Relaxed structures: KNbO3

A uniaxial stress strained KNbO3 along [100]. Positive strain is tensile. The atoms and the rest of the lattice relaxed, so that the only stress is the imposed one.

KNbO3 (P4mm), relaxed in PBEsol+D3(BJ) (our DFT code):
{"group": "P4mm", "cell": {"a": 3.953, "c": 4.015}, "sites": [["K", "1b", 0.5, 0.5, 0.4966], ["Nb", "1a", 0, 0, 0.0102], ["O", "1a", 0, 0, 0.4763], ["O", "2c", 0, 0.5, 0.9758]]}

KNbO3 (P4mm), relaxed in r2SCAN+D3(BJ) (our DFT code):
{"group": "P4mm", "cell": {"a": 3.969, "c": 4.072}, "sites": [["K", "1b", 0.5, 0.5, 0.4991], ["Nb", "1a", 0, 0, 0.0157], ["O", "1a", 0, 0, 0.4705], ["O", "2c", 0, 0.5, 0.9747]]}

KNbO3 (P4mm), relaxed in PBE (CP2K):
{"group": "P4mm", "cell": {"a": 3.995, "c": 4.235}, "sites": [["K", "1b", 0.5, 0.5, 0.5064], ["Nb", "1a", 0, 0, 0.0253], ["O", "1a", 0, 0, 0.4584], ["O", "2c", 0, 0.5, 0.9724]]}

KNbO3 (P4mm), +0.8% uniaxial strain along [100], relaxed in PBEsol (VASP):
{"group": "Pmm2", "cell": {"a": 3.967, "b": 4.002, "c": 4.046}, "sites": [["K", "1d", 0.5, 0.5, 0.5026], ["Nb", "1a", 0, 0, 0.9882], ["O", "1a", 0, 0, 0.5269], ["O", "1b", 0, 0.5, 0.0221], ["O", "1c", 0.5, 0, 0.0255]]}

KNbO3 (P4mm), +0.8% uniaxial strain along [100], relaxed in r2SCAN+D3(BJ) (our DFT code):
{"group": "Pmm2", "cell": {"a": 3.964, "b": 4.0, "c": 4.06}, "sites": [["K", "1d", 0.5, 0.5, 0.5017], ["Nb", "1a", 0, 0, 0.9858], ["O", "1a", 0, 0, 0.5288], ["O", "1b", 0, 0.5, 0.0226], ["O", "1c", 0.5, 0, 0.0263]]}

KNbO3 (P4mm), +0.8% uniaxial strain along [100], relaxed in PBE (CP2K):
{"group": "Pmm2", "cell": {"a": 3.993, "b": 4.027, "c": 4.207}, "sites": [["K", "1d", 0.5, 0.5, 0.4952], ["Nb", "1a", 0, 0, 0.9767], ["O", "1a", 0, 0, 0.5398], ["O", "1b", 0, 0.5, 0.0251], ["O", "1c", 0.5, 0, 0.0283]]}

KNbO3 (P4mm), +1.6% uniaxial strain along [100], relaxed in PBEsol (VASP):
{"group": "Pmm2", "cell": {"a": 3.962, "b": 4.034, "c": 4.037}, "sites": [["K", "1d", 0.5, 0.5, 0.5031], ["Nb", "1a", 0, 0, 0.9895], ["O", "1a", 0, 0, 0.5263], ["O", "1b", 0, 0.5, 0.02], ["O", "1c", 0.5, 0, 0.0263]]}

KNbO3 (P4mm), +1.6% uniaxial strain along [100], relaxed in r2SCAN+D3(BJ) (our DFT code):
{"group": "Pmm2", "cell": {"a": 3.96, "b": 4.032, "c": 4.048}, "sites": [["K", "1d", 0.5, 0.5, 0.5023], ["Nb", "1a", 0, 0, 0.987], ["O", "1a", 0, 0, 0.5282], ["O", "1b", 0, 0.5, 0.0204], ["O", "1c", 0.5, 0, 0.0272]]}

KNbO3 (P4mm), +1.6% uniaxial strain along [100], relaxed in PBE (CP2K):
{"group": "Pmm2", "cell": {"a": 3.991, "b": 4.059, "c": 4.181}, "sites": [["K", "1d", 0.5, 0.5, 0.4968], ["Nb", "1a", 0, 0, 0.9785], ["O", "1a", 0, 0, 0.538], ["O", "1b", 0, 0.5, 0.0227], ["O", "1c", 0.5, 0, 0.0292]]}

KNbO3 (P4mm), +2.4% uniaxial strain along [100], relaxed in PBEsol (VASP):
{"group": "Pmm2", "cell": {"a": 3.958, "b": 4.066, "c": 4.027}, "sites": [["K", "1d", 0.5, 0.5, 0.5035], ["Nb", "1a", 0, 0, 0.9904], ["O", "1a", 0, 0, 0.5259], ["O", "1b", 0, 0.5, 0.0183], ["O", "1c", 0.5, 0, 0.027]]}

KNbO3 (P4mm), +2.4% uniaxial strain along [100], relaxed in PBEsol+D3(BJ) (our DFT code):
{"group": "Pmm2", "cell": {"a": 3.941, "b": 4.048, "c": 3.986}, "sites": [["K", "1d", 0.5, 0.5, 0.5052], ["Nb", "1a", 0, 0, 0.994], ["O", "1a", 0, 0, 0.5221], ["O", "1b", 0, 0.5, 0.0177], ["O", "1c", 0.5, 0, 0.0263]]}

KNbO3 (P4mm), +2.4% uniaxial strain along [100], relaxed in r2SCAN+D3(BJ) (our DFT code):
{"group": "Pmm2", "cell": {"a": 3.955, "b": 4.064, "c": 4.039}, "sites": [["K", "1d", 0.5, 0.5, 0.5028], ["Nb", "1a", 0, 0, 0.988], ["O", "1a", 0, 0, 0.5277], ["O", "1b", 0, 0.5, 0.0186], ["O", "1c", 0.5, 0, 0.028]]}

KNbO3 (P4mm), +2.4% uniaxial strain along [100], relaxed in PBE (CP2K):
{"group": "Pmm2", "cell": {"a": 3.988, "b": 4.091, "c": 4.162}, "sites": [["K", "1d", 0.5, 0.5, 0.498], ["Nb", "1a", 0, 0, 0.9799], ["O", "1a", 0, 0, 0.5368], ["O", "1b", 0, 0.5, 0.0206], ["O", "1c", 0.5, 0, 0.0298]]}

KNbO3 (P4mm), +2.4% uniaxial strain along [100], other dimensions held, relaxed in PBEsol (VASP):
{"group": "Pmm2", "cell": {"a": 3.97, "b": 4.066, "c": 4.06}, "sites": [["K", "1d", 0.5, 0.5, 0.5018], ["Nb", "1a", 0, 0, 0.9877], ["O", "1a", 0, 0, 0.529], ["O", "1b", 0, 0.5, 0.0192], ["O", "1c", 0.5, 0, 0.0275]]}

KNbO3 (P4mm), +2.4% uniaxial strain along [100], other dimensions held, relaxed in r2SCAN+D3(BJ) (our DFT code):
{"group": "Pmm2", "cell": {"a": 3.968, "b": 4.064, "c": 4.075}, "sites": [["K", "1d", 0.5, 0.5, 0.501], ["Nb", "1a", 0, 0, 0.9852], ["O", "1a", 0, 0, 0.531], ["O", "1b", 0, 0.5, 0.0197], ["O", "1c", 0.5, 0, 0.0283]]}

KNbO3 (P4mm), +2.4% uniaxial strain along [100], other dimensions held, relaxed in PBE (CP2K):
{"group": "Pmm2", "cell": {"a": 3.995, "b": 4.091, "c": 4.234}, "sites": [["K", "1d", 0.5, 0.5, 0.4938], ["Nb", "1a", 0, 0, 0.9758], ["O", "1a", 0, 0, 0.5432], ["O", "1b", 0, 0.5, 0.021], ["O", "1c", 0.5, 0, 0.0313]]}
